Relaxed structures: GeSi3

Superlattices of GeSi3 and SnSi3 were built with (001) interfaces. Each has n planes of Ge and then n of Sn, and n was varied. Each stands free: its atoms and lattice relaxed, so the two kinds of layer share one in-plane lattice. The two pure crystals are given unstrained, in the same structure.

GeSi3 (I-42d), relaxed in HSE06 (VASP):
{"group": "I-42d", "cell": {"a": 5.487, "c": 10.976}, "sites": [["Ge", "4b", 0, 0, 0.5], ["Si", "4a", 0, 0, 0], ["Si", "8d", 0.2426, 0.75, 0.125]]}

GeSi3 (I-42d), relaxed in PBEsol (VASP):
{"group": "I-42d", "cell": {"a": 5.486, "c": 10.972}, "sites": [["Ge", "4b", 0, 0, 0.5], ["Si", "4a", 0, 0, 0], ["Si", "8d", 0.243, 0.75, 0.125]]}

GeSi3 (I-42d), relaxed in SCAN (GPAW):
{"group": "I-42d", "cell": {"a": 5.487, "c": 10.974}, "sites": [["Ge", "4b", 0, 0, 0.5], ["Si", "4a", 0, 0, 0], ["Si", "8d", 0.2425, 0.75, 0.125]]}

SnGeSi6 (I-4), 1 + 1 superlattice, relaxed in HSE06 (VASP):
{"group": "I-4", "cell": {"a": 5.601, "c": 11.173}, "sites": [["Ge", "2d", 0, 0.5, 0.75], ["Si", "2a", 0, 0, 0], ["Si", "2c", 0, 0.5, 0.25], ["Si", "8g", 0.2295, 0.7624, 0.1295], ["Sn", "2b", 0, 0, 0.5]]}

SnGeSi6 (I-4), 1 + 1 superlattice, relaxed in PBEsol (VASP):
{"group": "I-4", "cell": {"a": 5.598, "c": 11.166}, "sites": [["Ge", "2d", 0, 0.5, 0.75], ["Si", "2a", 0, 0, 0], ["Si", "2c", 0, 0.5, 0.25], ["Si", "8g", 0.2295, 0.7629, 0.1297], ["Sn", "2b", 0, 0, 0.5]]}

SnGeSi6 (I-4), 1 + 1 superlattice, relaxed in r2SCAN (VASP):
{"group": "I-4", "cell": {"a": 5.607, "c": 11.184}, "sites": [["Ge", "2d", 0, 0.5, 0.75], ["Si", "2a", 0, 0, 0], ["Si", "2c", 0, 0.5, 0.25], ["Si", "8g", 0.2295, 0.7627, 0.1296], ["Sn", "2b", 0, 0, 0.5]]}

SnGeSi6 (I-4), 1 + 1 superlattice, relaxed in SCAN (GPAW):
{"group": "I-4", "cell": {"a": 5.599, "c": 11.169}, "sites": [["Ge", "2d", 0, 0.5, 0.75], ["Si", "2a", 0, 0, 0], ["Si", "2c", 0, 0.5, 0.25], ["Si", "8g", 0.2294, 0.7624, 0.1295], ["Sn", "2b", 0, 0, 0.5]]}

SnGeSi6 (P2221), 2 + 2 superlattice, relaxed in HSE06 (VASP):
{"group": "P222_1", "cell": {"a": 5.606, "b": 11.178, "c": 5.597}, "sites": [["Ge", "2c", 0, 0.3788, 0.75], ["Si", "2a", 0.2184, 0, 0], ["Si", "2b", 0.2612, 0.5, 0], ["Si", "2c", 0, 0.1295, 0.25], ["Si", "2d", 0.5, 0.3791, 0.25], ["Si", "4e", 0.2419, 0.2584, 0.4798], ["Sn", "2d", 0.5, 0.1281, 0.75]]}

SnGeSi6 (P2221), 2 + 2 superlattice, relaxed in PBEsol (VASP):
{"group": "P222_1", "cell": {"a": 5.603, "b": 11.174, "c": 5.594}, "sites": [["Ge", "2c", 0, 0.3789, 0.75], ["Si", "2a", 0.2177, 0, 0], ["Si", "2b", 0.2607, 0.5, 0], ["Si", "2c", 0, 0.1298, 0.25], ["Si", "2d", 0.5, 0.3793, 0.25], ["Si", "4e", 0.2419, 0.2587, 0.4799], ["Sn", "2d", 0.5, 0.128, 0.75]]}

SnGeSi6 (P2221), 2 + 2 superlattice, relaxed in r2SCAN (VASP):
{"group": "P222_1", "cell": {"a": 5.612, "b": 11.189, "c": 5.603}, "sites": [["Ge", "2c", 0, 0.3789, 0.75], ["Si", "2a", 0.2181, 0, 0], ["Si", "2b", 0.2611, 0.5, 0], ["Si", "2c", 0, 0.1296, 0.25], ["Si", "2d", 0.5, 0.3792, 0.25], ["Si", "4e", 0.2418, 0.2586, 0.4798], ["Sn", "2d", 0.5, 0.1282, 0.75]]}

SnGeSi6 (I-4), 3 + 3 superlattice, relaxed in HSE06 (VASP):
{"group": "I-4", "cell": {"a": 5.6, "c": 33.521}, "sites": [["Ge", "2d", 0, 0.5, 0.75], ["Ge", "4e", 0, 0, 0.1686], ["Si", "2a", 0, 0, 0], ["Si", "2c", 0, 0.5, 0.25], ["Si", "4e", 0, 0, 0.33], ["Si", "4f", 0, 0.5, 0.5869], ["Si", "8g", 0.2146, 0.7459, 0.957], ["Si", "8g", 0.2304, 0.7445, 0.6291], ["Si", "8g", 0.2425, 0.7471, 0.2903], ["Sn", "2b", 0, 0, 0.5], ["Sn", "4f", 0, 0.5, 0.0848]]}

SnGeSi6 (I-4), 3 + 3 superlattice, relaxed in PBEsol (VASP):
{"group": "I-4", "cell": {"a": 5.599, "c": 33.49}, "sites": [["Ge", "2a", 0, 0, 0], ["Ge", "4f", 0, 0.5, 0.0814], ["Si", "2b", 0, 0, 0.5], ["Si", "2c", 0, 0.5, 0.25], ["Si", "4e", 0, 0, 0.1628], ["Si", "4f", 0, 0.5, 0.5798], ["Si", "8g", 0.2134, 0.2452, 0.207], ["Si", "8g", 0.2307, 0.2452, 0.8793], ["Si", "8g", 0.2433, 0.2468, 0.5403], ["Sn", "2d", 0, 0.5, 0.75], ["Sn", "4e", 0, 0, 0.3346]]}

SnGeSi6 (I-4), 3 + 3 superlattice, relaxed in r2SCAN (VASP):
{"group": "I-4", "cell": {"a": 5.607, "c": 33.544}, "sites": [["Ge", "2a", 0, 0, 0], ["Ge", "4f", 0, 0.5, 0.0813], ["Si", "2b", 0, 0, 0.5], ["Si", "2c", 0, 0.5, 0.25], ["Si", "4e", 0, 0, 0.163], ["Si", "4f", 0, 0.5, 0.5799], ["Si", "8g", 0.2143, 0.2459, 0.207], ["Si", "8g", 0.2303, 0.2444, 0.8792], ["Si", "8g", 0.2427, 0.247, 0.5403], ["Sn", "2d", 0, 0.5, 0.75], ["Sn", "4e", 0, 0, 0.3348]]}

SnSi3 (I-42d), relaxed in HSE06 (VASP):
{"group": "I-42d", "cell": {"a": 5.717, "c": 11.347}, "sites": [["Si", "4a", 0, 0, 0], ["Si", "8d", 0.2161, 0.75, 0.125], ["Sn", "4b", 0, 0, 0.5]]}

SnSi3 (I-42d), relaxed in PBEsol (VASP):
{"group": "I-42d", "cell": {"a": 5.714, "c": 11.34}, "sites": [["Si", "4a", 0, 0, 0], ["Si", "8d", 0.2157, 0.75, 0.125], ["Sn", "4b", 0, 0, 0.5]]}

SnSi3 (I-42d), relaxed in r2SCAN (VASP):
{"group": "I-42d", "cell": {"a": 5.727, "c": 11.36}, "sites": [["Si", "4a", 0, 0, 0], ["Si", "8d", 0.2157, 0.75, 0.125], ["Sn", "4b", 0, 0, 0.5]]}

SnSi3 (I-42d), relaxed in SCAN (GPAW):
{"group": "I-42d", "cell": {"a": 5.716, "c": 11.342}, "sites": [["Si", "4a", 0, 0, 0], ["Si", "8d", 0.216, 0.75, 0.125], ["Sn", "4b", 0, 0, 0.5]]}
